Crystal record: Eu2RhIn6Pb2 (P4/mmm)

The starting structure is that of Ce2PdIn8 (P4/mmm), with Ce replaced by Eu, Pd replaced by Rh, and the In on one of its sites replaced by Pb.

VASP relaxed the atoms and the lattice in PBE+U, with PBE PAW potentials (Rh_pv, In_d, Eu, Pb_d), a 520 eV cutoff, Gaussian smearing of 0.1 eV, U = 6 eV on Eu f and 4×4×2 k-points along the computed cell's own vectors. The spins are collinear and spin–orbit coupling is left out, so no moment has an orbital part. An atom's moment is the part within a sphere round it, so the atoms' moments needn't add up to the cell's. In a test, a search of spin orders like the one below ended with antiparallel spins for three in four known antiferromagnets, and with parallel ones for seven in eight ferromagnets.

Computing times, on virtual CPUs of a shared server
Method | k-points | Work | Runs | Total CPU time
PBE+U (VASP) | 4×4×2 | 1 cell of 22 atoms, relaxed | 12 | 68 h
A total includes any relaxation, mostly from another method's geometry, and further runs for band edges, spin states, other properties or references, whose cells and meshes can differ.

The PBE+U formation energy is against the pure elements, each relaxed by the same method, and has no fitted corrections. In a test on known compounds, such values lay typically 0.05 eV per atom from measured enthalpies, and over 0.18 in one case of ten. It doesn't show whether the crystal is stable against other compounds.

The crystal is tetragonal (P4/mmm). Its 22-atom cell in fractional coordinates:
a, b, c = 6.697, 6.697, 13.113 Å; α, β, γ = 90°, 90°, 90°
Rh 0 0 0
Rh 0.5 0.5 0
In 0.75 0.75 0.1149
In 0.75 0.25 0.1149
In 0.75 0.75 0.8851
In 0.75 0.25 0.8851
In 0.75 0.75 0.5
In 0.75 0.25 0.5
In 0.25 0.25 0.1149
In 0.25 0.75 0.1149
In 0.25 0.25 0.8851
In 0.25 0.75 0.8851
In 0.25 0.25 0.5
In 0.25 0.75 0.5
Eu 0 0 0.3017
Eu 0 0 0.6983
Eu 0.5 0.5 0.3017
Eu 0.5 0.5 0.6983
Pb 0.5 0 0.3023
Pb 0.5 0 0.6977
Pb 0 0.5 0.3023
Pb 0 0.5 0.6977

Spin moments in μB, in the same order of atoms:
PBE+U: 0.00 0.00 0.00 0.00 0.00 0.00 0.00 0.00 0.00 0.00 0.00 0.00 0.00 0.00 6.73 −6.73 −6.73 6.73 0.00 0.00 0.00 0.00

Net spin moment of the 22-atom cell: PBE+U gives 0.00 μB
Formation energy: PBE+U gives −0.365 eV/atom
Volume: PBE+U gives 26.73 Å³ per atom

In PBE+U the state given has antiparallel spins that cancel, and no gap or one of under 0.1 eV. Its spins started with sizes of 7 μB on Eu. The cell was doubled to hold this order. The crystal was first relaxed from a start with parallel spins, and two other patterns of signs were then tried at that geometry. The lower lay 3 meV per atom of Eu below the first state, so it was relaxed in its turn and is the one given. The first had parallel spins, with a net moment of 28.33 μB for this cell. So small a difference leaves the true order open. The relaxation kept the symmetry of the atoms and their starting spins. Any distortions of under 0.02 Å were then averaged out.